Relaxed structures: Mo3Pt

In Mo3Pt, one Pt atom in 8 was replaced by Li, Si or As. All runs used one cell of 32 atoms, in which the atoms and the lattice relaxed.

Li substituting for Pt in Mo3Pt (Pm-3n), 1 in 8, relaxed in r2SCAN:
{"group": "Im-3", "cell": {"a": 9.947}, "sites": [["Li", "2a", 0, 0, 0], ["Mo", "24g", 0, 0.123, 0.2461], ["Mo", "24g", 0, 0.375, 0.2511], ["Pt", "6b", 0, 0, 0.5], ["Pt", "8c", 0.25, 0.25, 0.25]]}

Li substituting for Pt in Mo3Pt (Pm-3n), 1 in 8, relaxed in PBEsol:
{"group": "Im-3", "cell": {"a": 9.89}, "sites": [["Li", "2a", 0, 0, 0], ["Mo", "24g", 0, 0.1232, 0.2465], ["Mo", "24g", 0, 0.3747, 0.251], ["Pt", "6b", 0, 0, 0.5], ["Pt", "8c", 0.25, 0.25, 0.25]]}

Li substituting for Pt in Mo3Pt (Pm-3n), 1 in 8, relaxed in r2SCAN+SOC:
{"group": "Im-3", "cell": {"a": 9.945}, "sites": [["Li", "2a", 0, 0, 0], ["Mo", "24g", 0, 0.1231, 0.2461], ["Mo", "24g", 0, 0.3749, 0.251], ["Pt", "6b", 0, 0, 0.5], ["Pt", "8c", 0.25, 0.25, 0.25]]}

Li substituting for Pt in Mo3Pt (Pm-3n), 1 in 8, relaxed in HSE06:
{"group": "Im-3", "cell": {"a": 9.893}, "sites": [["Li", "2a", 0, 0, 0], ["Mo", "24g", 0, 0.1229, 0.2459], ["Mo", "24g", 0, 0.3751, 0.251], ["Pt", "6b", 0, 0, 0.5], ["Pt", "8c", 0.25, 0.25, 0.25]]}

Si substituting for Pt in Mo3Pt (Pm-3n), 1 in 8, relaxed in r2SCAN:
{"group": "Im-3", "cell": {"a": 9.946}, "sites": [["Mo", "24g", 0, 0.1232, 0.2456], ["Mo", "24g", 0, 0.3755, 0.2517], ["Pt", "6b", 0, 0, 0.5], ["Pt", "8c", 0.25, 0.25, 0.25], ["Si", "2a", 0, 0, 0]]}

Si substituting for Pt in Mo3Pt (Pm-3n), 1 in 8, relaxed in PBEsol:
{"group": "Im-3", "cell": {"a": 9.891}, "sites": [["Mo", "24g", 0, 0.1233, 0.2462], ["Mo", "24g", 0, 0.3753, 0.2517], ["Pt", "6b", 0, 0, 0.5], ["Pt", "8c", 0.25, 0.25, 0.25], ["Si", "2a", 0, 0, 0]]}

Si substituting for Pt in Mo3Pt (Pm-3n), 1 in 8, relaxed in r2SCAN+SOC:
{"group": "Im-3", "cell": {"a": 9.944}, "sites": [["Mo", "24g", 0, 0.1232, 0.2457], ["Mo", "24g", 0, 0.3755, 0.2517], ["Pt", "6b", 0, 0, 0.5], ["Pt", "8c", 0.25, 0.25, 0.25], ["Si", "2a", 0, 0, 0]]}

Si substituting for Pt in Mo3Pt (Pm-3n), 1 in 8, relaxed in HSE06:
{"group": "Im-3", "cell": {"a": 9.894}, "sites": [["Mo", "24g", 0, 0.1232, 0.2458], ["Mo", "24g", 0, 0.3756, 0.2516], ["Pt", "6b", 0, 0, 0.5], ["Pt", "8c", 0.25, 0.25, 0.25], ["Si", "2a", 0, 0, 0]]}

As substituting for Pt in Mo3Pt (Pm-3n), 1 in 8, relaxed in r2SCAN:
{"group": "Im-3", "cell": {"a": 9.957}, "sites": [["As", "2a", 0, 0, 0], ["Mo", "24g", 0, 0.124, 0.2481], ["Mo", "24g", 0, 0.3755, 0.252], ["Pt", "6b", 0, 0, 0.5], ["Pt", "8c", 0.25, 0.25, 0.25]]}

As substituting for Pt in Mo3Pt (Pm-3n), 1 in 8, relaxed in PBEsol:
{"group": "Im-3", "cell": {"a": 9.901}, "sites": [["As", "2a", 0, 0, 0], ["Mo", "24g", 0, 0.124, 0.2483], ["Mo", "24g", 0, 0.3754, 0.2519], ["Pt", "6b", 0, 0, 0.5], ["Pt", "8c", 0.25, 0.25, 0.25]]}

As substituting for Pt in Mo3Pt (Pm-3n), 1 in 8, relaxed in r2SCAN+SOC:
{"group": "Im-3", "cell": {"a": 9.955}, "sites": [["As", "2a", 0, 0, 0], ["Mo", "24g", 0, 0.1241, 0.2481], ["Mo", "24g", 0, 0.3755, 0.2519], ["Pt", "6b", 0, 0, 0.5], ["Pt", "8c", 0.25, 0.25, 0.25]]}

As substituting for Pt in Mo3Pt (Pm-3n), 1 in 8, relaxed in HSE06:
{"group": "Im-3", "cell": {"a": 9.903}, "sites": [["As", "2a", 0, 0, 0], ["Mo", "24g", 0, 0.1241, 0.2479], ["Mo", "24g", 0, 0.3755, 0.2517], ["Pt", "6b", 0, 0, 0.5], ["Pt", "8c", 0.25, 0.25, 0.25]]}
